Computed properties of SrMg2F6 (P-31m)

SrMg2F6 was built from SrZn2F6 (P-31m) by replacing Zn by Mg.

Method
We optimised the atoms and lattice with plane-wave PBEsol in VASP, keeping the symmetry. We then ran the hybrid HSE06 (Quantum ESPRESSO) and r2SCAN (Quantum ESPRESSO) on the result. For comparison we relaxed it with the machine-learned potential SevenNet-0.

Computing times, on virtual CPUs of a shared Intel Xeon server
Method | k-points | One run
PBEsol (VASP) | 5×5×5 | not given
r2SCAN (Quantum ESPRESSO) | 5×5×5 | 5.5 min on 2 CPUs
HSE06 (Quantum ESPRESSO) | 3×3×3 | 5.6 min on 16 CPUs
HSE06+BSE (VASP) | 5×5×4 | not given
SevenNet-0 | n/a | under 1 s on 1 CPU
One run is the wall time to compute the 9-atom cell from scratch, at fixed geometry with those k-points, plus any analysis of its bands, orbitals and charges, which differs between methods. The time of a method with +BSE in its name includes its semilocal bands and screening, but not the run whose gap it borrows.

Properties
Property | Method and value
Band gap (eV) | PBEsol gives 7.03, HSE06 gives 9.32, r2SCAN gives 7.98
Formation energy (eV/atom) | PBEsol gives −3.685, SevenNet-0 gives −3.631
Volume per atom (Å³) | PBEsol gives 13.60, SevenNet-0 gives 14.17
Mean static permittivity | PBEsol gives 6.2
Bulk modulus (GPa) | PBEsol gives 72, SevenNet-0 gives 63
Harmonic-mean electron mass (m_e) | PBEsol gives 0.531, r2SCAN gives 0.540
Long-wavelength refractive index | PBEsol gives 1.42
Shear modulus (GPa) | PBEsol gives 33, SevenNet-0 gives 28
Debye temperature from elasticity (K) | PBEsol gives 433, SevenNet-0 gives 404

In PBEsol the gap is indirect; the valence edge is mainly F p; the conduction edge is mainly F s and Mg s. Excitons were added by the Bethe-Salpeter equation (HSE06+BSE, in VASP), on PBEsol bands moved rigidly to the gap of HSE06. In tests, such excitons' binding energies lay up to 35% above those of published calculations. The ions are held still. In a polar crystal their screening weakens the real binding, at times severalfold if it is well under 1 eV. The equation's k-mesh and limited bands can put its refractive index 5% off, or 10% near the absorption edge. HSE06's gap is often 1 to 3 eV too narrow in a wide-gap crystal, and about 1 eV in a thin film, which puts the excitons too low by as much, and an index up to 15% too high. In HSE06+BSE, the lowest direct exciton's binding energy is 1.73 eV, the lowest bright exciton's energy is 7.69 eV and the mean refractive index at 589 nm is 1.45. The binding energy counts from the smallest direct gap, and that exciton is bright.

Stability
At 0 K, PBEsol finds no imaginary vibration at the zone centre.

Structure
Trigonal, P-31m (No. 162), with a = 5.236 Å, c = 5.156 Å
F 6k (0, 0.3670, 0.289)
Mg 2d (1/3, 2/3, 1/2)
Sr 1a (0, 0, 0)

Sr has 6 F at 2.43 Å; Mg has 6 F at 1.99 Å.